In2ZrF6 (C2/m)

The starting structure is a calculated one from the Alexandria database (agm005583585).

r2SCAN: meta-GGA DFT (our DFT code), gave the structure
HSE06: hybrid DFT (our DFT code), at the r2SCAN geometry
PBEsol: plane-wave DFT (our DFT code), relaxed for itself
r2SCAN+SOC: meta-GGA DFT (our DFT code), relaxed for itself

Computing times, on virtual CPUs of a shared AMD EPYC server
Method | k-points | One run
r2SCAN (our DFT code) | 5×5×4 | 44 s on 1 CPU
PBEsol (our DFT code) | 5×5×4 | 25 s on 1 CPU
SCAN+rVV10 (VASP) | 5×5×4 | not given
r2SCAN+SOC (our DFT code) | 5×5×4 | 56 s on 1 CPU
HISS (our DFT code) | 3×3×2 | 29 s on 1 CPU
HSE06 (our DFT code) | 3×3×2 | 24 s on 1 CPU
One run is the wall time to compute the 9-atom cell from scratch, at fixed geometry with those k-points, plus any analysis of its bands, orbitals and charges, which differs between methods.

Property | r2SCAN | HSE06 | PBEsol | r2SCAN+SOC
Band gap (eV) | 2.94 | 3.48 | 2.66 | 2.92
Formation energy (eV/atom) | −3.044 | n/a | −2.795 | −3.041
Volume per atom (Å³) | 19.36 | n/a | 19.08 | 19.34
Mean static permittivity | 22.6 | n/a | 24.0 | n/a
Bulk modulus (GPa) | n/a | n/a | 15 | n/a
Harmonic-mean electron mass (m_e) | n/a | n/a | n/a | 2.112
Harmonic-mean hole mass (m_e) | 0.95 | n/a | 0.89 | 0.95
Mean electronic permittivity | 3.19 | n/a | 3.34 | n/a

In r2SCAN the gap is indirect; the valence edge is mainly In s; the conduction edge is mainly In p.

At 0 K, r2SCAN finds no imaginary vibration at the zone centre, though the machine-learned potential PET-MAD-S 1.6 finds a vibration that is very soft or unstable.

The crystal is monoclinic (C2/m). Its primitive cell in extended XYZ format, in Å:
9
Lattice="3.438 -3.8183 0.0263 3.438 3.8183 0.0263 -2.5478 0 6.6166" pbc="T T T"
F 2.043 0 0.134
F 2.285 0 6.535
F 3.319 -2.409 1.447
F 1.009 2.409 5.222
F 1.009 -2.409 5.222
F 3.319 2.409 1.447
Zr 0 0 0
In 0.788 0 4.527
In 3.54 0 2.142

Zr has 6 F at 2.00 to 2.05 Å; In has 4 F at 2.50 to 2.57 Å.